Relaxed structures: KCuH2

In KCuH2, a fraction x of the K atoms was replaced by Rb. Every composition used one cell of 8 atoms with 2 of these sites, and the atoms and the lattice relaxed.

KCuH2 (I-42d), relaxed in HSE06 (VASP):
{"group": "I-42d", "cell": {"a": 5.403, "c": 7.578}, "sites": [["Cu", "4b", 0, 0, 0.5], ["H", "8d", 0.0664, 0.25, 0.625], ["K", "4a", 0, 0, 0]]}

KCuH2 (I-42d), relaxed in PBEsol (GPAW):
{"group": "I-42d", "cell": {"a": 5.311, "c": 7.426}, "sites": [["Cu", "4b", 0, 0, 0.5], ["H", "8d", 0.0688, 0.25, 0.625], ["K", "4a", 0, 0, 0]]}

KCuH2 (I-42d), relaxed in AM05 (VASP):
{"group": "I-42d", "cell": {"a": 5.348, "c": 7.504}, "sites": [["Cu", "4b", 0, 0, 0.5], ["H", "8d", 0.0586, 0.25, 0.625], ["K", "4a", 0, 0, 0]]}

KCuH2 (I-42d), relaxed in LDA (SIESTA):
{"group": "I-42d", "cell": {"a": 5.19, "c": 7.203}, "sites": [["Cu", "4b", 0, 0, 0.5], ["H", "8d", 0.0781, 0.25, 0.625], ["K", "4a", 0, 0, 0]]}

RbKCu2H4 (F-43m), relaxed in AM05 (VASP) (doubtful: the cell's symmetry or starting geometry may have kept it from a lower structure):
{"group": "F-43m", "cell": {"a": 7.683}, "sites": [["Cu", "4b", 0, 0, 0.5], ["Cu", "4c", 0.25, 0.25, 0.25], ["H", "16e", 0.1249, 0.1249, 0.3751], ["K", "4d", 0.25, 0.25, 0.75], ["Rb", "4a", 0, 0, 0]]}

RbKCu2H4 (F-43m), relaxed in LDA (SIESTA) (doubtful: the cell's symmetry or starting geometry may have kept it from a lower structure):
{"group": "F-43m", "cell": {"a": 7.472}, "sites": [["Cu", "4b", 0, 0, 0.5], ["Cu", "4c", 0.25, 0.25, 0.25], ["H", "16e", 0.1249, 0.1249, 0.3751], ["K", "4d", 0.25, 0.25, 0.75], ["Rb", "4a", 0, 0, 0]]}

RbCuH2 (Fd-3m), relaxed in PBEsol (GPAW):
{"group": "Fd-3m", "origin": 2, "cell": {"a": 7.718}, "sites": [["Cu", "8b", 0.125, 0.125, 0.625], ["H", "16d", 0, 0, 0.5], ["Rb", "8a", 0.125, 0.125, 0.125]]}

RbCuH2 (Fd-3m), relaxed in r2SCAN (VASP):
{"group": "Fd-3m", "origin": 2, "cell": {"a": 7.762}, "sites": [["Cu", "8a", 0.125, 0.125, 0.125], ["H", "16c", 0, 0, 0], ["Rb", "8b", 0.125, 0.125, 0.625]]}

RbCuH2 (Fd-3m), relaxed in LDA (SIESTA):
{"group": "Fd-3m", "origin": 2, "cell": {"a": 7.553}, "sites": [["Cu", "8a", 0.125, 0.125, 0.125], ["H", "16c", 0, 0, 0], ["Rb", "8b", 0.125, 0.125, 0.625]]}
